Computed properties of TiNbMo2 (P4/mmm)

This crystal was built from TiTaMo2 (P4/mmm; itself made from Ta by substitution) by replacing Ta by Nb.

PBEsol: plane-wave DFT (VASP), gave the structure
PET-MAD-S 1.6: machine-learned potential, relaxed for itself

Computing times, on virtual CPUs of a shared server
Method | k-points | One run
PBEsol (VASP) | 11×11×6 | not given
r2SCAN (Quantum ESPRESSO) | 11×11×6 | 4.7 min on 2 CPUs
PET-MAD-S 1.6 | n/a | under 1 s on 1 CPU
One run is the wall time to compute the 4-atom cell from scratch, at fixed geometry with those k-points, plus any analysis of its bands, orbitals and charges, which differs between methods.

The plasma energy is the unscreened one, from the bands' slopes on the Fermi surface, which was sampled on a fine grid of its own, and not on the k-mesh. It is not the plasmon's energy, which is shifted by transitions between bands. Among metals that have been measured, Drude fits to optical data mostly come within 10% of such values for simple and noble metals. They are up to about 40% lower for transition metals and their compounds, and lower still for strongly correlated ones. The mean over directions is a root mean square. The product ρλ of resistivity and mean free path follows from the Fermi surface alone, which was sampled on a fine grid of its own, and not on the k-mesh. It assumes one mean free path λ for all electrons, and gives neither ρ nor λ by itself. The smaller it is, the less resistivity a thin film's or wire's surfaces add. As a guide to real films it is rough: among metals that have been measured, fits to resistivity against thickness match it for some, and are larger for most, at times tenfold. The mean over directions is a harmonic one.

The crystal is tetragonal (P4/mmm). Its primitive cell in POSCAR format:
TiNbMo2
1.0
3.163 0 0
0 3.163 0
0 0 6.3123
Ti Mo Nb
1 2 1
Direct
0 0 0.5
0.5 0.5 0.2509
0.5 0.5 0.7491
0 0 0

Property | PBEsol | PET-MAD-S 1.6
Formation energy (eV/atom) | −0.095 | −0.088
Volume per atom (Å³) | 15.79 | 16.45
Drude plasma energy (mean over directions), in eV | 7.62 | n/a
Resistivity times mean free path, ρλ (mean over directions), in 10⁻¹⁶ Ω m² | 5.20 | n/a

It has no band gap in PBEsol, and the states at the Fermi level are mainly Mo d and Ti d.

At 0 K, PBEsol finds no imaginary vibration at the zone centre.